Relaxed structures: SiC

The crystal structure of SiC was changed from zinc blende to wurtzite, P63mc or R3m. The composition was held, and the atoms and the lattice relaxed within each structure's symmetry.

SiC (R3m), relaxed in PBEsol (VASP):
{"group": "R3m", "cell": {"a": 3.08, "c": 37.794}, "sites": [["C", "3a", 0, 0, 0.1333], ["C", "3a", 0, 0, 0.4001], ["C", "3a", 0, 0, 0.6001], ["C", "3a", 0, 0, 0.8666], ["C", "3a", 0, 0, 0], ["Si", "3a", 0, 0, 0.0833], ["Si", "3a", 0, 0, 0.35], ["Si", "3a", 0, 0, 0.55], ["Si", "3a", 0, 0, 0.8166], ["Si", "3a", 0, 0, 0.95]]}
